Computed properties of Mn4NiGa5 (P4/mmm)

Mn4NiGa5 was derived from Mn4CoAl5 (P4/mmm) by replacing Co by Ni, then replacing Al by Ga.

How was it computed?
We optimised the atoms and lattice with plane-wave r2SCAN in VASP, keeping the symmetry. For comparison we relaxed it with PBEsol (VASP) and the machine-learned potential PET-OMat-S.

Computing times, on virtual CPUs of a shared Intel Xeon server
Method | k-points | One run
r2SCAN (VASP) | 12×12×2 | not given
PBEsol (VASP) | 12×12×2 | not given
v2-sregTM (VASP) | 12×12×2 | not given
LAK (VASP) | 12×12×2 | not given
PET-OMat-S | n/a | under 1 s on 1 CPU
PBEsol+DMFT (w2dynamics) | 14×14×2 | 15 min on 8 CPUs
One run is the wall time to compute the 10-atom cell from scratch, at fixed geometry with those k-points, plus any analysis of its bands, orbitals and charges, which differs between methods. DMFT's k-points and times are for primitive cells, which can have fewer atoms, and one run covers its bands and all the iterations of its loop.

r2SCAN tends to overstate a metal's moments. The formation energy's elemental references include antiferromagnetic fcc Mn. Optical values are for the mean permittivity over polarisations, from direct transitions, broadened by 0.1 eV or more, and lack excitons, local fields and phonons. They have a k-mesh of their own (16×16×4), which can leave them a few per cent off. Free electrons have Gaussian fillings of 0.2 eV here, and an assumed damping of 0.1 eV. In tests on known metals, the reflectance of orange or red light was typically 5 points off, but up to 30 in coloured ones such as copper and gold. The spins were started parallel, and another order may lie lower.

Where are the atoms?
The crystal is tetragonal (P4/mmm). Its primitive cell in JSON:
{"lattice_angstrom": [[-2.7085, 0.0, 0.0], [0.0, -2.7085, 0.0], [0.0, 0.0, 18.0612]], "species": ["Ga", "Ga", "Ga", "Ga", "Ga", "Mn", "Mn", "Mn", "Mn", "Ni"], "fractional": [[0.5, 0.5, 0.5], [0.5, 0.5, 0.0898], [0.5, 0.5, 0.9102], [0.5, 0.5, 0.2947], [0.5, 0.5, 0.7053], [0.0, 0.0, 0.1909], [0.0, 0.0, 0.8091], [0.0, 0.0, 0.3973], [0.0, 0.0, 0.6027], [0.0, 0.0, 0.0]]}

What does the calculation predict?
Method | Formation energy (eV/atom) | Spin moment per atom (μB) | Volume per atom (Å³) | Reflectance at 589 nm (%)
r2SCAN | −0.247 | 1.14 | 13.25 | 49.7
PBEsol | −0.206 | 0.94 | 12.58 | 50.8
PET-OMat-S | −0.191 | n/a | 13.21 | n/a

It has no band gap in r2SCAN, and the states at the Fermi level are mainly Mn d. Dynamical mean-field theory (PBEsol+DMFT in w2dynamics; U = 6 eV and J = 0.76 eV on Mn d; U = 8.5 eV and J = 0.93 eV on Ni d) describes the paramagnet at 600 K. Such results depend on U and J. The paramagnet is a bad metal, in which d electrons of Mn scatter too strongly to form quasiparticles, so it has no mass enhancement. It has unscreened d moments of up to 2.8 μB.

What is known of its stability?
At 0 K, PET-OMat-S finds no imaginary vibration at the zone centre.